Relaxed structures: Sn5Se6

In Sn5Se6, a fraction x of the Sn atoms was replaced by Ge. Every composition used one cell of 11 atoms with 5 of these sites, and the atoms and the lattice relaxed.

Sn5Se6 (C2/m), relaxed in GAM (VASP) (doubtful: it relaxed to a cell whose proportions differ from the given one's by over 8%):
{"group": "C2/m", "cell": {"a": 8.029, "b": 12.623, "c": 7.628, "beta": 105.44}, "sites": [["Se", "4i", 0.194, 0, 0.7326], ["Se", "8j", 0.2032, 0.1584, 0.206], ["Sn", "2a", 0, 0, 0], ["Sn", "4g", 0, 0.3217, 0], ["Sn", "4h", 0, 0.1561, 0.5]]}

Sn4GeSe6 (C2/m), relaxed in PBEsol (our DFT code):
{"group": "C2/m", "cell": {"a": 7.089, "b": 12.022, "c": 7.08, "beta": 109.47}, "sites": [["Ge", "2a", 0, 0, 0], ["Se", "4i", 0.2345, 0, 0.7524], ["Se", "8j", 0.2426, 0.1637, 0.2437], ["Sn", "4g", 0, 0.3311, 0], ["Sn", "4h", 0, 0.1668, 0.5]]}

Sn4GeSe6 (C2/m), relaxed in GAM (VASP):
{"group": "C2/m", "cell": {"a": 7.519, "b": 13.081, "c": 7.37, "beta": 104.02}, "sites": [["Ge", "2a", 0, 0, 0], ["Se", "4i", 0.2209, 0, 0.719], ["Se", "8j", 0.2201, 0.1672, 0.2252], ["Sn", "4g", 0, 0.313, 0], ["Sn", "4h", 0, 0.1431, 0.5]]}

Sn4GeSe6 (C2/m), relaxed in HSE06 (our DFT code):
{"group": "C2/m", "cell": {"a": 7.153, "b": 12.163, "c": 7.119, "beta": 109.12}, "sites": [["Ge", "2a", 0, 0, 0], ["Se", "4i", 0.2328, 0, 0.7498], ["Se", "8j", 0.2393, 0.167, 0.2408], ["Sn", "4g", 0, 0.3307, 0], ["Sn", "4h", 0, 0.164, 0.5]]}

Sn2Ge3Se6 (C2), relaxed in PBEsol (our DFT code):
{"group": "C2", "cell": {"a": 6.747, "b": 11.968, "c": 6.913, "beta": 109.08}, "sites": [["Ge", "2a", 0, 0.3255, 0], ["Ge", "2a", 0, 0.6753, 0], ["Ge", "2b", 0, 0.8459, 0.5], ["Se", "4c", 0.2408, 0.8289, 0.2416], ["Se", "4c", 0.245, 0.6708, 0.7551], ["Se", "4c", 0.2465, 0.4938, 0.2526], ["Sn", "2a", 0, 0.0045, 0], ["Sn", "2b", 0, 0.1616, 0.5]]}

Sn2Ge3Se6 (C2), relaxed in GAM (VASP):
{"group": "C2", "cell": {"a": 7.571, "b": 12.577, "c": 7.444, "beta": 106.27}, "sites": [["Ge", "2a", 0, 0.3052, 0], ["Ge", "2a", 0, 0.6931, 0], ["Ge", "2b", 0, 0.859, 0.5], ["Se", "4c", 0.2051, 0.9956, 0.7299], ["Se", "4c", 0.2081, 0.836, 0.2104], ["Se", "4c", 0.2118, 0.1609, 0.2032], ["Sn", "2a", 0, 0.9991, 0], ["Sn", "2b", 0, 0.1585, 0.5]]}

Sn2Ge3Se6 (C2), relaxed in HSE06 (our DFT code):
{"group": "C2", "cell": {"a": 7.11, "b": 11.927, "c": 7.162, "beta": 106.87}, "sites": [["Ge", "2a", 0, 0.3177, 0], ["Ge", "2a", 0, 0.6817, 0], ["Ge", "2b", 0, 0.8506, 0.5], ["Se", "4c", 0.2184, 0.9941, 0.7378], ["Se", "4c", 0.2187, 0.8336, 0.2201], ["Se", "4c", 0.2253, 0.1647, 0.2143], ["Sn", "2a", 0, 0.0009, 0], ["Sn", "2b", 0, 0.1644, 0.5]]}

SnGe4Se6 (C2/m), relaxed in PBEsol (our DFT code):
{"group": "C2/m", "cell": {"a": 6.673, "b": 11.776, "c": 6.782, "beta": 108.83}, "sites": [["Ge", "4g", 0, 0.3253, 0], ["Ge", "4h", 0, 0.1564, 0.5], ["Se", "4i", 0.2497, 0.5, 0.2592], ["Se", "8j", 0.2488, 0.1711, 0.2498], ["Sn", "2a", 0, 0, 0]]}

SnGe4Se6 (C2/m), relaxed in GAM (VASP):
{"group": "C2/m", "cell": {"a": 7.545, "b": 12.452, "c": 7.293, "beta": 105.76}, "sites": [["Ge", "4g", 0, 0.3069, 0], ["Ge", "4h", 0, 0.1436, 0.5], ["Se", "4i", 0.2049, 0, 0.7212], ["Se", "8j", 0.2081, 0.1628, 0.2107], ["Sn", "2a", 0, 0, 0]]}

SnGe4Se6 (C2/m), relaxed in HSE06 (our DFT code):
{"group": "C2/m", "cell": {"a": 7.066, "b": 11.78, "c": 6.995, "beta": 106.65}, "sites": [["Ge", "4g", 0, 0.319, 0], ["Ge", "4h", 0, 0.1527, 0.5], ["Se", "4i", 0.2178, 0, 0.7302], ["Se", "8j", 0.2222, 0.1666, 0.2238], ["Sn", "2a", 0, 0, 0]]}

Ge5Se6 (C2/m), relaxed in r2SCAN (our DFT code):
{"group": "C2/m", "cell": {"a": 6.707, "b": 11.748, "c": 6.751, "beta": 108.82}, "sites": [["Ge", "2a", 0, 0, 0], ["Ge", "4g", 0, 0.3196, 0], ["Ge", "4h", 0, 0.1538, 0.5], ["Se", "4i", 0.2394, 0, 0.7408], ["Se", "8j", 0.2421, 0.1683, 0.2436]]}

Ge5Se6 (C2/m), relaxed in PBEsol (our DFT code):
{"group": "C2/m", "cell": {"a": 6.615, "b": 11.54, "c": 6.692, "beta": 109.46}, "sites": [["Ge", "2a", 0, 0, 0], ["Ge", "4g", 0, 0.3252, 0], ["Ge", "4h", 0, 0.1599, 0.5], ["Se", "4i", 0.2465, 0, 0.7485], ["Se", "8j", 0.2488, 0.1674, 0.2495]]}

Ge5Se6 (C2/m), relaxed in HSE06 (our DFT code):
{"group": "C2/m", "cell": {"a": 6.69, "b": 11.731, "c": 6.75, "beta": 108.64}, "sites": [["Ge", "2a", 0, 0, 0], ["Ge", "4g", 0, 0.3195, 0], ["Ge", "4h", 0, 0.1533, 0.5], ["Se", "4i", 0.2383, 0, 0.7398], ["Se", "8j", 0.2406, 0.1687, 0.2423]]}
